Crystal record: MgNbIrNi (F-43m)

The starting structure is a calculated one from the Alexandria database (agm001357221).

r2SCAN: meta-GGA DFT (our DFT code), gave the structure
PBEsol: plane-wave DFT (our DFT code), relaxed for itself

Computing times, on virtual CPUs of a shared AMD EPYC server
Method | k-points | One run
r2SCAN (our DFT code) | 10×10×10 | 26 s on 1 CPU
PBEsol (our DFT code) | 10×10×10 | 21 s on 1 CPU
rMS-RPBEl (VASP) | 10×10×10 | not given
LAK (VASP) | 10×10×10 | not given
HSE06 (our DFT code) | 8×8×8 | 56 s on 2 CPUs
HSEsol (our DFT code) | 8×8×8 | 55 s on 2 CPUs
RPA@r2SCAN (VASP) | n/a | not given
One run is the wall time to compute the 4-atom cell from scratch, at fixed geometry with those k-points, plus any analysis of its bands, orbitals and charges, which differs between methods. The RPA's time for a cell covers about twenty starts of its program, on the primitive cell and several k-meshes, which count as one run.

The properties listed below are for a state with no moment on Ni. The plasma energy is the unscreened one, from the bands' slopes on the Fermi surface, which was sampled on a fine grid of its own, and not on the k-mesh. It is not the plasmon's energy, which is shifted by transitions between bands. Among metals that have been measured, Drude fits to optical data mostly come within 10% of such values for simple and noble metals. They are up to about 40% lower for transition metals and their compounds, and lower still for strongly correlated ones. Spin-orbit coupling can matter with Ir: in tests on metals with 5d elements, it lowered the plasma energy by 5% typically and 17% at most. The product ρλ of resistivity and mean free path follows from the Fermi surface alone, which was sampled on a fine grid of its own, and not on the k-mesh. It assumes one mean free path λ for all electrons, and gives neither ρ nor λ by itself. The smaller it is, the less resistivity a thin film's or wire's surfaces add. As a guide to real films it is rough: among metals that have been measured, fits to resistivity against thickness match it for some, and are larger for most, at times tenfold. Spin-orbit coupling can matter with Ir: in tests on W and Pt, it raised ρλ by 10 to 25%.

Method | Formation energy (eV/atom) | Volume per atom (Å³) | Drude plasma energy (mean over directions), in eV | Resistivity times mean free path, ρλ (mean over directions), in 10⁻¹⁶ Ω m²
r2SCAN | −0.367 | 14.82 | 4.21 | 10.8
PBEsol | −0.311 | 14.62 | 4.24 | 10.2

It has no band gap in r2SCAN, and the states at the Fermi level are mainly Nb d and Ni d. It has none in HSE06 or HSEsol either.

At 0 K, PBEsol finds an imaginary vibration in a supercell of 256 atoms, which may only come from too few k-points, though PBEsol in the program Quantum ESPRESSO finds no imaginary vibration at the zone centre. The RPA's numerical error is about 5 meV per atom in a crystal with a clear gap and 15 in one without, or at times three times that, so it doesn't resolve smaller differences. Its formation energies count from magnetic elements whose own energies can be 0.1 to 0.2 eV per atom off. In RPA@r2SCAN (VASP), at the r2SCAN geometry, this crystal's formation energy from the elements is −0.347 eV/atom.

{"space_group": "F-43m (No. 216)", "abc_angstrom": [6.189, 6.189, 6.189], "angles": [90, 90, 90], "sites": [["Mg", "4a", 0, 0, 0], ["Ni", "4c", 0.25, 0.25, 0.25], ["Nb", "4b", 0, 0, 0.5], ["Ir", "4d", 0.25, 0.25, 0.75]]}